NbVSi (Pnma)

The starting structure is a calculated one from the Open Quantum Materials Database.

r2SCAN: meta-GGA DFT (our DFT code), gave the structure
HSE06: hybrid DFT (our DFT code), at the r2SCAN geometry
PBEsol: plane-wave DFT (our DFT code), relaxed for itself
SevenNet-0: machine-learned potential, relaxed for itself

Computing times, on virtual CPUs of a shared AMD EPYC server
Method | k-points | One run
r2SCAN (our DFT code) | 5×9×4 | 59 s on 1 CPU
r2SCAN (VASP) | 5×9×4 | not given
PBEsol (our DFT code) | 5×9×4 | 44 s on 1 CPU
r2SCAN (our DFT code, second run) | 5×9×4 | 46 s on 1 CPU
HSE06 (our DFT code) | 5×9×4 | 1.7 min on 6 CPUs
SevenNet-0 | n/a | under 1 s on 1 CPU
One run is the wall time to compute the 12-atom cell from scratch, at fixed geometry with those k-points, plus any analysis of its bands, orbitals and charges, which differs between methods.

HSE06 tends to make a metal's bands too wide and its moments too large, so a GGA is often nearer to measurement. The density of states is a broadened average over interpolated bands, and can be 20% or more from the value at the Fermi level itself.

Property | Method and value
Formation energy (eV/atom) | r2SCAN gives −0.713, PBEsol gives −0.701, SevenNet-0 gives −0.614
Volume per atom (Å³) | r2SCAN gives 14.65, PBEsol gives 14.40, SevenNet-0 gives 14.84
Bulk modulus (GPa) | PBEsol gives 209, SevenNet-0 gives 178
Density of states within 0.4 eV of E_F (states/eV per atom) | r2SCAN gives 0.42, HSE06 gives 0.31, PBEsol gives 0.47
Shear modulus (GPa) | PBEsol gives 123, SevenNet-0 gives 47
Debye temperature from elasticity (K) | PBEsol gives 586, SevenNet-0 gives 371
Highest phonon at Γ (cm⁻¹) | PBEsol gives 466, SevenNet-0 gives 410

It has no band gap in r2SCAN, and the states at the Fermi level are mainly V d and Nb d. It has none in HSE06 either.

At 0 K, PBEsol finds no imaginary vibration at the zone centre.

Orthorhombic, Pnma (No. 62), with a = 6.534 Å, b = 3.397 Å, c = 7.917 Å
Si 4c (0.252, 1/4, 0.138)
V 4c (0.129, 1/4, 0.440)
Nb 4c (0.047, 1/4, 0.831)